Cd8SSe2Te5 (Pmm2)

The starting structure is that of Cd4SeTe3 (Pmm2), with 1/6 of the Te replaced by S in one ordered arrangement.

Structure relaxed by r2SCAN in the program VASP. Also run on that structure: the hybrid HSE06 (VASP). Relaxed separately: PBEsol (Quantum ESPRESSO).

Computing times, on virtual CPUs of a shared Intel Xeon server
Method | k-points | One run
r2SCAN (VASP) | 6×2×4 | not given
r2SCAN (GPAW) | 6×2×4 | 10 min on 8 CPUs
PBEsol (Quantum ESPRESSO) | 6×2×4 | not given
MS1 (VASP) | 6×2×4 | not given
M08-SO (VASP) | 3×1×3 | not given
HSE06 (VASP) | 4×1×3 | not given
One run is the wall time to compute the 16-atom cell from scratch, at fixed geometry with those k-points, plus any analysis of its bands, orbitals and charges, which differs between methods. Semilocal runs correct the energies, forces and stresses of HSE06 (VASP) for a coarse k-mesh, and a single run's time leaves them out.

Spin-orbit coupling is left out of the properties listed below, though the crystal holds Te. The formation energy's elemental references include the S8 molecule. The HSE06 k-mesh is coarse, which can put its gap about 0.1 eV off.

data_Cd8SSe2Te5
_symmetry_space_group_name_H-M 'Pmm2'
_symmetry_Int_Tables_number 25
_cell_length_a 4.51
_cell_length_b 18.063
_cell_length_c 6.337
_cell_angle_alpha 90
_cell_angle_beta 90
_cell_angle_gamma 90
loop_
_atom_site_label
_atom_site_fract_x
_atom_site_fract_y
_atom_site_fract_z
S1 0.5 0.5 0.7516
Se1 0.5 0.2587 0.75
Cd1 0 0.2544 0.9807
Cd2 0.5 0.1356 0.5162
Cd3 0 0 0.0125
Cd4 0.5 0.3834 0.5162
Cd5 0 0.5 0.9635
Te1 0 0.1311 0.2512
Te2 0.5 0 0.7471
Te3 0 0.3795 0.2483

Band gap (eV): r2SCAN gives 0.80, HSE06 gives 1.19, PBEsol gives 0.28
Formation energy (eV/atom): r2SCAN gives −0.621, PBEsol gives −0.429
Volume per atom (Å³): r2SCAN gives 32.26, PBEsol gives 31.47
Harmonic-mean electron mass (m_e): r2SCAN gives 0.093
Harmonic-mean hole mass (m_e): r2SCAN gives 0.27

In r2SCAN the gap is direct; the valence edge is mainly Te p; the conduction edge is mainly Cd s and Te s. M08-SO typically makes a semiconductor's gap 1.7 eV too wide. The hybrid M08-SO in the program VASP disagrees on the band gap, giving 2.51 eV.

At 0 K, the machine-learned potential MACE-MPA-0 finds no imaginary vibration in a supercell of 64 atoms.